Bi2Sb2S3TeSe2 (Cm)

Bi2Sb2S3TeSe2 was modelled from Bi2Sb2S3Te3 (Cm; itself made from Sb2Te3 by substitution) by replacing 66.7% of the Te by Se in an ordered pattern.

Method
The geometry is from PBE+D3(BJ) (VASP, 450 eV cutoff) under symmetry constraints. Single-point runs followed with r2SCAN (VASP). Values from the machine-learned potential PET-OMAD-S+D3(BJ) follow a separate relaxation.

Computing times, on virtual CPUs of a shared server
Method | k-points | One run
PBE+D3(BJ) (VASP) | 7×7×3 | 4.3 min on 1 CPU
r2SCAN (VASP) | 7×7×3 | 7.7 min on 1 CPU
PET-OMAD-S+D3(BJ) | n/a | under 1 s on 1 CPU
One run is the wall time to compute the 10-atom cell from scratch, at fixed geometry with those k-points, plus any analysis of its bands, orbitals and charges, which differs between methods.

Spin-orbit coupling is left out of the properties listed below, though the crystal holds Bi and Te. The formation energy's elemental references include the S8 molecule.

Structure
The crystal is monoclinic (Cm). Its primitive cell in fractional coordinates:
a, b, c = 7.648, 7.648, 8.968 Å; α, β, γ = 93.73°, 93.73°, 30.11°
S 0.4371 0.4371 0.6698
S 0.3514 0.3514 0.0189
S 0.6504 0.6504 0.9903
Sb 0.97 0.97 0.1985
Sb 0.2273 0.2273 0.193
Te 0.1751 0.1751 0.6018
Se 0.8256 0.8256 0.3604
Se 0.5531 0.5531 0.3561
Bi 0.0287 0.0287 0.8102
Bi 0.7814 0.7814 0.8009

Properties
Property | Method and value
Band gap (eV) | PBE+D3(BJ) gives 0.45, r2SCAN gives 0.63
Formation energy (eV/atom) | PBE+D3(BJ) gives −0.304, PET-OMAD-S+D3(BJ) gives −0.316
Volume per atom (Å³) | PBE+D3(BJ) gives 26.26, PET-OMAD-S+D3(BJ) gives 24.56
Bulk modulus (GPa) | PET-OMAD-S+D3(BJ) gives 42

In PBE+D3(BJ) the gap is indirect.

Stability
At 0 K, PET-OMAD-S+D3(BJ) finds no imaginary vibration in a supercell of 80 atoms. Its PBE+D3(BJ) energy of mixing from Bi2Sb2S3Te3 and Bi2Sb2S3Se3 in the Cm structure is +6 meV/atom.